Crystal record: Sr2Li2CoO2Se2 (I4/mmm)

This crystal was derived from Sr2Cu2CoO2Se2 (I4/mmm) by replacing Cu by Li.

Method
The geometry is from PBEsol (VASP, 520 eV cutoff) under symmetry constraints. Single-point runs followed with r2SCAN (VASP). Values from the machine-learned potential SevenNet-l3i5 follow a separate relaxation.

Computing times, on virtual CPUs of a shared Intel Xeon server
Method | k-points | One run
PBEsol (VASP) | 8×8×8 | not given
r2SCAN (VASP) | 8×8×8 | not given
HSE06 (VASP) | 5×5×5 | not given
SevenNet-l3i5 | n/a | under 1 s on 1 CPU
PBEsol+DMFT (w2dynamics) | 10×10×10 | 11 min on 8 CPUs
One run is the wall time to compute the 9-atom cell from scratch, at fixed geometry with those k-points, plus any analysis of its bands, orbitals and charges, which differs between methods. DMFT's k-points and times are for primitive cells, which can have fewer atoms, and one run covers its bands and all the iterations of its loop.

The density of states is a broadened average over interpolated bands, and can be 20% or more from the value at the Fermi level itself. The spins were started parallel, and another order may lie lower.

Structure
The crystal is tetragonal (I4/mmm). Its primitive cell in JSON:
{"lattice_angstrom": [[0.0, -3.898, 0.0], [-3.898, 0.0, 0.0], [1.949, -1.949, -9.8581]], "species": ["O", "O", "Co", "Li", "Li", "Se", "Se", "Sr", "Sr"], "fractional": [[0.5, 0.0, 0.0], [0.0, 0.5, 0.0], [0.0, 0.0, 0.0], [0.75, 0.75, 0.5], [0.25, 0.25, 0.5], [0.1695, 0.8305, 0.6609], [0.8305, 0.1695, 0.3391], [0.4128, 0.5872, 0.1744], [0.5872, 0.4128, 0.8256]]}

Stability
At 0 K, SevenNet-l3i5 finds it unstable, with imaginary vibration at the zone centre (down to 45i cm⁻¹).

Properties
Formation energy (eV/atom): PBEsol gives −1.704
Spin moment per atom (μB): PBEsol gives 0.25, r2SCAN gives 0.26
Volume per atom (Å³): PBEsol gives 16.64, SevenNet-l3i5 gives 17.57
Bulk modulus (GPa): SevenNet-l3i5 gives 65
Density of states at E_F (states/eV per atom): PBEsol gives 0.36, r2SCAN gives 0.24

It has no band gap in PBEsol, and the states at the Fermi level are mainly Co d. Dynamical mean-field theory (PBEsol+DMFT in w2dynamics; U = 8.1 eV and J = 0.88 eV on Co d; a static U of 8 eV on O p and 3 eV on Se p) describes the paramagnet at 600 K. Such results depend on U and J, and a gap is typically 0.6 eV off. The paramagnet is an insulator, whose states are 36% Co d just below the gap and 69% just above. It has a gap of about 2.6 eV and unscreened d moments of up to 2.8 μB.